Relaxed structures: FeAu7

A uniaxial stress strained FeAu7 along [110]. Positive strain is tensile. Indices refer to the conventional cell of the ordered crystal (I4/mmm). On the cubic axes of the simpler crystal in which Fe and Au aren't told apart, [110] is of the type <100>. The atoms and the rest of the lattice relaxed, so that the only stress is the imposed one.

FeAu7 (I4/mmm), -2% uniaxial strain along [110], spin-polarized, relaxed in PBEsol:
{"group": "Fmmm", "cell": {"a": 7.921, "b": 8.122, "c": 8.219}, "sites": [["Au", "4b", 0, 0, 0.5], ["Au", "8c", 0, 0.25, 0.25], ["Au", "8d", 0.25, 0, 0.25], ["Au", "8e", 0.25, 0.25, 0], ["Fe", "4a", 0, 0, 0]]}

FeAu7 (I4/mmm), -1% uniaxial strain along [110], spin-polarized, relaxed in PBEsol:
{"group": "Fmmm", "cell": {"a": 8.001, "b": 8.102, "c": 8.162}, "sites": [["Au", "4b", 0, 0, 0.5], ["Au", "8c", 0, 0.25, 0.25], ["Au", "8d", 0.25, 0, 0.25], ["Au", "8e", 0.25, 0.25, 0], ["Fe", "4a", 0, 0, 0]]}

FeAu7 (I4/mmm), +1% uniaxial strain along [110], spin-polarized, relaxed in PBEsol:
{"group": "Fmmm", "cell": {"a": 8.038, "b": 8.08, "c": 8.163}, "sites": [["Au", "4b", 0, 0, 0.5], ["Au", "8c", 0, 0.25, 0.25], ["Au", "8d", 0.25, 0, 0.25], ["Au", "8e", 0.25, 0.25, 0], ["Fe", "4a", 0, 0, 0]]}

FeAu7 (I4/mmm), +2% uniaxial strain along [110], spin-polarized, relaxed in PBEsol:
{"group": "Fmmm", "cell": {"a": 7.909, "b": 8.135, "c": 8.244}, "sites": [["Au", "4b", 0, 0, 0.5], ["Au", "8c", 0, 0.25, 0.25], ["Au", "8d", 0.25, 0, 0.25], ["Au", "8e", 0.25, 0.25, 0], ["Fe", "4a", 0, 0, 0]]}

FeAu7 (I4/mmm), +2% uniaxial strain along [110], other dimensions held, spin-polarized, relaxed in PBEsol:
{"group": "Fmmm", "cell": {"a": 8.082, "b": 8.108, "c": 8.244}, "sites": [["Au", "4b", 0, 0, 0.5], ["Au", "8c", 0, 0.25, 0.25], ["Au", "8d", 0.25, 0, 0.25], ["Au", "8e", 0.25, 0.25, 0], ["Fe", "4a", 0, 0, 0]]}
